Relaxed structures: Ca2PbBr6

In Ca2PbBr6, every Br atom was replaced by Cl or I. Each began in the structure of Ca2PbBr6, and the atoms and the lattice relaxed within its symmetry.

Ca2PbBr6 (C2/m), relaxed in r2SCAN+rVV10 (our DFT code):
{"group": "C2/m", "cell": {"a": 17.561, "b": 4.281, "c": 8.015, "beta": 96.21}, "sites": [["Br", "4i", 0.0025, 0.5, 0.2667], ["Br", "4i", 0.1673, 0, 0.5837], ["Br", "4i", 0.172, 0, 0.0943], ["Ca", "4i", 0.1677, 0.5, 0.3382], ["Pb", "2a", 0, 0, 0]]}

Ca2PbBr6 (C2/m), relaxed in LDA (VASP):
{"group": "C2/m", "cell": {"a": 17.101, "b": 4.19, "c": 7.814, "beta": 95.62}, "sites": [["Br", "4i", 0.0015, 0.5, 0.2708], ["Br", "4i", 0.1662, 0, 0.5862], ["Br", "4i", 0.1735, 0, 0.0929], ["Ca", "4i", 0.1677, 0.5, 0.3387], ["Pb", "2a", 0, 0, 0]]}

Ca2PbBr6 (C2/m), relaxed in vdW-DF2 (SIESTA):
{"group": "C2/m", "cell": {"a": 18.085, "b": 4.434, "c": 8.298, "beta": 95.93}, "sites": [["Br", "4i", 0.0033, 0.5, 0.2689], ["Br", "4i", 0.1675, 0, 0.5811], ["Br", "4i", 0.1735, 0, 0.0977], ["Ca", "4i", 0.1682, 0.5, 0.3385], ["Pb", "2a", 0, 0, 0]]}

Ca2PbCl6 (C2/m), unstable to distortion according to a learned potential, relaxed in rVV10 (our DFT code):
{"group": "C2/m", "cell": {"a": 15.993, "b": 4.418, "c": 7.078, "beta": 101.49}, "sites": [["Ca", "4i", 0.1521, 0.5, 0.6046], ["Cl", "4i", 0.0092, 0.5, 0.2761], ["Cl", "4i", 0.1638, 0, 0.8502], ["Cl", "4i", 0.1735, 0, 0.3594], ["Pb", "2a", 0, 0, 0]]}

Ca2PbCl6 (C2/m), unstable to distortion according to a learned potential, relaxed in LDA (VASP):
{"group": "C2/m", "cell": {"a": 15.469, "b": 4.352, "c": 6.851, "beta": 103.16}, "sites": [["Ca", "4i", 0.152, 0.5, 0.6058], ["Cl", "4i", 0.0077, 0.5, 0.2735], ["Cl", "4i", 0.1641, 0, 0.8501], ["Cl", "4i", 0.1714, 0, 0.3578], ["Pb", "2a", 0, 0, 0]]}

Ca2PbI6 (C2/m), relaxed in rVV10 (our DFT code):
{"group": "C2/m", "cell": {"a": 19.099, "b": 4.519, "c": 8.743, "beta": 99.59}, "sites": [["Ca", "4i", 0.1673, 0.5, 0.3359], ["I", "4i", 0.0001, 0.5, 0.7308], ["I", "4i", 0.1654, 0, 0.5876], ["I", "4i", 0.1731, 0, 0.086], ["Pb", "2a", 0, 0, 0]]}

Ca2PbI6 (C2/m), relaxed in LDA (VASP):
{"group": "C2/m", "cell": {"a": 18.651, "b": 4.391, "c": 8.541, "beta": 99.96}, "sites": [["Ca", "4i", 0.1675, 0.5, 0.336], ["I", "4i", 0.0004, 0.5, 0.2686], ["I", "4i", 0.1654, 0, 0.5873], ["I", "4i", 0.1726, 0, 0.0861], ["Pb", "2a", 0, 0, 0]]}

Ca2PbI6 (C2/m), relaxed in vdW-DF2 (SIESTA):
{"group": "C2/m", "cell": {"a": 19.711, "b": 4.66, "c": 9.051, "beta": 99.75}, "sites": [["Ca", "4i", 0.1677, 0.5, 0.3364], ["I", "4i", 0.0024, 0.5, 0.2667], ["I", "4i", 0.1672, 0, 0.5819], ["I", "4i", 0.1723, 0, 0.0926], ["Pb", "2a", 0, 0, 0]]}

Ca2PbCl6 (C2/m), held on the lattice of Ca2PbBr6, relaxed in r2SCAN+rVV10 (our DFT code):
{"group": "C2/m", "cell": {"a": 17.556, "b": 4.282, "c": 8.014, "beta": 96.18}, "sites": [["Ca", "4i", 0.1686, 0.5, 0.3386], ["Cl", "4i", 0.0111, 0.5, 0.2493], ["Cl", "4i", 0.1652, 0, 0.1138], ["Cl", "4i", 0.1746, 0, 0.5645], ["Pb", "2a", 0, 0, 0]]}

Ca2PbCl6 (C2/m), held on the lattice of Ca2PbBr6, relaxed in rVV10 (our DFT code):
{"group": "C2/m", "cell": {"a": 17.541, "b": 4.311, "c": 8.016, "beta": 95.45}, "sites": [["Ca", "4i", 0.169, 0.5, 0.338], ["Cl", "4i", 0.0105, 0.5, 0.2534], ["Cl", "4i", 0.167, 0, 0.1119], ["Cl", "4i", 0.1737, 0, 0.5652], ["Pb", "2a", 0, 0, 0]]}

Ca2PbCl6 (C2/m), held on the lattice of Ca2PbBr6, relaxed in LDA (VASP):
{"group": "C2/m", "cell": {"a": 17.104, "b": 4.19, "c": 7.814, "beta": 95.63}, "sites": [["Ca", "4i", 0.1687, 0.5, 0.3384], ["Cl", "4i", 0.0105, 0.5, 0.2522], ["Cl", "4i", 0.1659, 0, 0.1124], ["Cl", "4i", 0.174, 0, 0.5649], ["Pb", "2a", 0, 0, 0]]}
